Relaxed structures: ZrWGa6

Biaxial strain was applied to ZrWGa6 in the (010) plane. Positive strain is tensile. Indices refer to the conventional cell of the ordered crystal (C2/m). On the tetragonal axes of the simpler crystal in which Zr and W aren't told apart, (010) is of the type {100}. The atoms and the rest of the lattice relaxed, so that the only stress is the imposed one.

ZrWGa6 (C2/m), -2% biaxial strain in the (010) plane, relaxed in PBE (GPAW):
{"group": "C2/m", "cell": {"a": 9.45, "b": 3.935, "c": 7.528, "beta": 113.27}, "sites": [["Ga", "4i", 0.0002, 0.5, 0.7404], ["Ga", "4i", 0.2492, 0, 0.376], ["Ga", "4i", 0.2497, 0, 0.8713], ["W", "2c", 0, 0, 0.5], ["Zr", "2a", 0, 0, 0]]}

ZrWGa6 (C2/m), -1% biaxial strain in the (010) plane, relaxed in PBE (GPAW):
{"group": "C2/m", "cell": {"a": 9.546, "b": 3.899, "c": 7.605, "beta": 113.27}, "sites": [["Ga", "4i", 0.0004, 0.5, 0.2595], ["Ga", "4i", 0.2492, 0, 0.8714], ["Ga", "4i", 0.2492, 0, 0.3756], ["W", "2c", 0, 0, 0.5], ["Zr", "2a", 0, 0, 0]]}

ZrWGa6 (C2/m), +1% biaxial strain in the (010) plane, relaxed in PBE (GPAW):
{"group": "C2/m", "cell": {"a": 9.739, "b": 3.836, "c": 7.759, "beta": 113.27}, "sites": [["Ga", "4i", 0.0018, 0.5, 0.2599], ["Ga", "4i", 0.2482, 0, 0.8716], ["Ga", "4i", 0.2498, 0.5, 0.6249], ["W", "2c", 0, 0, 0.5], ["Zr", "2a", 0, 0, 0]]}

ZrWGa6 (C2/m), +2% biaxial strain in the (010) plane, relaxed in PBE (GPAW):
{"group": "C2/m", "cell": {"a": 9.835, "b": 3.806, "c": 7.835, "beta": 113.27}, "sites": [["Ga", "4i", 0.0025, 0.5, 0.2603], ["Ga", "4i", 0.2478, 0, 0.8718], ["Ga", "4i", 0.2489, 0.5, 0.6249], ["W", "2c", 0, 0, 0.5], ["Zr", "2a", 0, 0, 0]]}

ZrWGa6 (C2/m), +2% biaxial strain in the (010) plane, other dimensions held, relaxed in PBE (GPAW):
{"group": "C2/m", "cell": {"a": 9.835, "b": 3.866, "c": 7.835, "beta": 113.27}, "sites": [["Ga", "4i", 0.0021, 0.5, 0.261], ["Ga", "4i", 0.248, 0, 0.8714], ["Ga", "4i", 0.2496, 0.5, 0.6249], ["W", "2c", 0, 0, 0.5], ["Zr", "2a", 0, 0, 0]]}
